Zn2Hg4Se3S3 (P1)

This crystal was built from CdHg2S3 (Cmc21) by replacing 50% of the S by Se in an ordered pattern, then replacing Cd by Zn.

The DFT code relaxed the cell in r2SCAN, with the DFT code's soft PAW datasets, plane waves to 500 eV, Gaussian smearing of 0.02 eV. A copy was also relaxed with the hybrid HSE06 and PBEsol.

Computing times, on virtual CPUs of a shared AMD EPYC server
Method | k-points | One run
r2SCAN | 4×4×4 | 3.5 min on 1 CPU
PBEsol | 4×4×4 | 1.7 min on 1 CPU
HSE06 | 3×3×3 | 2.4 min on 2 CPUs
HISS+SOC | 3×3×3 | 6.1 min on 16 CPUs
One run is the wall time to compute the 12-atom cell from scratch, at fixed geometry with those k-points, plus any analysis of its bands, orbitals and charges, which differs between methods. Semilocal runs correct the energies, forces and stresses of HSE06 and HISS+SOC for a coarse k-mesh, and a single run's time leaves them out.

Spin-orbit coupling is left out of the properties listed below, though the crystal holds Hg. The formation energy's elemental references include the S8 molecule. The HSE06 k-mesh is coarse, which can put its gap about 0.05 eV off.

Property | Method and value
Band gap (eV) | r2SCAN gives 0.33, HSE06 gives 0.87, PBEsol gives 0.00
Formation energy (eV/atom) | r2SCAN gives −0.462, HSE06 gives −0.490, PBEsol gives −0.379
Volume per atom (Å³) | r2SCAN gives 25.23, HSE06 gives 25.37, PBEsol gives 24.66
Bulk modulus (GPa) | PBEsol gives 60

In r2SCAN the valence edge is mainly Se p and S p. The hybrid HISS+SOC in a DFT program disagrees on the band gap, giving 1.27 eV.

At 0 K, r2SCAN finds no imaginary vibration at the zone centre.

data_Zn2Hg4Se3S3
_symmetry_space_group_name_H-M 'P1'
_symmetry_Int_Tables_number 1
_cell_length_a 6.755
_cell_length_b 7.178
_cell_length_c 7.189
_cell_angle_alpha 60.29
_cell_angle_beta 89.8
_cell_angle_gamma 89.89
loop_
_atom_site_label
_atom_site_fract_x
_atom_site_fract_y
_atom_site_fract_z
S1 0.8563 0.3596 0.0006
S2 0.3541 0.6402 0.0037
Se1 0.3876 0.0216 0.309
Se2 0.8883 0.9753 0.691
Se3 0.3876 0.3378 0.687
S3 0.8896 0.6658 0.3094
Zn1 0.5095 0.3521 0.0005
Zn2 0.0059 0.6481 0.0121
Hg1 0.9917 0.0088 0.3153
Hg2 0.4922 0.9819 0.6836
Hg3 0.9917 0.344 0.6717
Hg4 0.5085 0.6649 0.316